Ta2MoAu (Fm-3m)

This crystal was built from Ta2MoCu (Fm-3m; itself made from Ta2MoRu by substitution) by replacing Cu by Au.

Method
PBEsol: plane-wave DFT, gave the structure
PET-OMAD-S: machine-learned potential, relaxed for itself

Computing times, on virtual CPUs of a shared Intel Xeon (Granite Rapids) server
Method | k-points | One run
PBEsol | 11×11×11 | 18 s on 1 CPU
r2SCAN | 11×11×11 | 17 s on 1 CPU
PET-OMAD-S | n/a | under 1 s on 1 CPU
One run is the wall time to compute the 4-atom cell from scratch, at fixed geometry with those k-points, plus any analysis of its bands, orbitals and charges, which differs between methods.

A machine-learned potential finds that this structure, once disturbed, distorts and gains at least 51 meV per atom. The plasma energy is the unscreened one, from the bands' slopes on the Fermi surface, which was sampled on a fine grid of its own, and not on the k-mesh. It is not the plasmon's energy, which is shifted by transitions between bands. Among metals that have been measured, Drude fits to optical data mostly come within 10% of such values for simple and noble metals. They are up to about 40% lower for transition metals and their compounds, and lower still for strongly correlated ones. Spin-orbit coupling can matter with Au and Ta: in tests on metals with 5d elements, it lowered the plasma energy by 5% typically and 17% at most. The product ρλ of resistivity and mean free path follows from the Fermi surface alone, which was sampled on a fine grid of its own, and not on the k-mesh. It assumes one mean free path λ for all electrons, and gives neither ρ nor λ by itself. The smaller it is, the less resistivity a thin film's or wire's surfaces add. As a guide to real films it is rough: among metals that have been measured, fits to resistivity against thickness match it for some, and are larger for most, at times tenfold. Spin-orbit coupling can matter with Au and Ta: in tests on W and Pt, it raised ρλ by 10 to 25%.

Structure
{"space_group": "Fm-3m (No. 225)", "abc_angstrom": [6.461, 6.461, 6.461], "angles": [90, 90, 90], "sites": [["Au", "4a", 0, 0, 0], ["Mo", "4b", 0, 0, 0.5], ["Ta", "8c", 0.25, 0.25, 0.25]]}

Properties
Method | Formation energy (eV/atom) | Volume per atom (Å³) | Drude plasma energy (mean over directions), in eV | Resistivity times mean free path, ρλ (mean over directions), in 10⁻¹⁶ Ω m²
PBEsol | 0.043 | 16.86 | 4.45 | 11.50
PET-OMAD-S | 0.044 | 16.82 | n/a | n/a

It has no band gap in PBEsol, and the states at the Fermi level are mainly Ta d.

Stability
At 0 K, PBEsol finds almost no stiffness against one strain, though r2SCAN in a DFT program finds no imaginary vibration at the zone centre. In PBEsol it is unstable against its elements.